Relaxed structures: BiSbTe3

The Sb and Bi atoms of BiSbTe3 were arranged in different patterns on the sites that they share. All patterns used one cell of 20 atoms with 8 of these sites, and the atoms and the lattice relaxed.

BiSbTe3 (P21/m), relaxed in PBE+D3(BJ):
{"group": "P2_1/m", "cell": {"a": 7.498, "b": 4.328, "c": 10.335, "beta": 103.95}, "sites": [["Bi", "2e", 0.1468, 0.25, 0.1929], ["Sb", "2e", 0.3468, 0.25, 0.7951], ["Te", "2e", 0.0347, 0.75, 0.3699], ["Te", "2e", 0.2576, 0.75, 0.9964], ["Te", "2e", 0.4543, 0.75, 0.6279]]}

BiSbTe3 (R3m), R3m order with 50% unlike pairs, relaxed in PBE+D3(BJ):
{"group": "R3m", "cell": {"a": 8.657, "c": 30.091}, "sites": [["Bi", "3a", 0, 0, 0.8492], ["Bi", "9b", 0.001, 0.5005, 0.6445], ["Sb", "3a", 0, 0, 0.6488], ["Sb", "9b", 0.0015, 0.5008, 0.8454], ["Te", "3a", 0, 0, 0.0364], ["Te", "3a", 0, 0, 0.2432], ["Te", "3a", 0, 0, 0.4559], ["Te", "9b", 0.0088, 0.5044, 0.2456], ["Te", "9b", 0.1692, 0.3384, 0.3706], ["Te", "9b", 0.1693, 0.3385, 0.7899]]}

BiSbTe3 (R3m), R3m order with 33% unlike pairs, relaxed in PBE+D3(BJ):
{"group": "R3m", "cell": {"a": 4.328, "c": 30.069}, "sites": [["Bi", "3a", 0, 0, 0.3955], ["Sb", "3a", 0, 0, 0.5962], ["Te", "3a", 0, 0, 0.2069], ["Te", "3a", 0, 0, 0.7878], ["Te", "3a", 0, 0, 0.994]]}
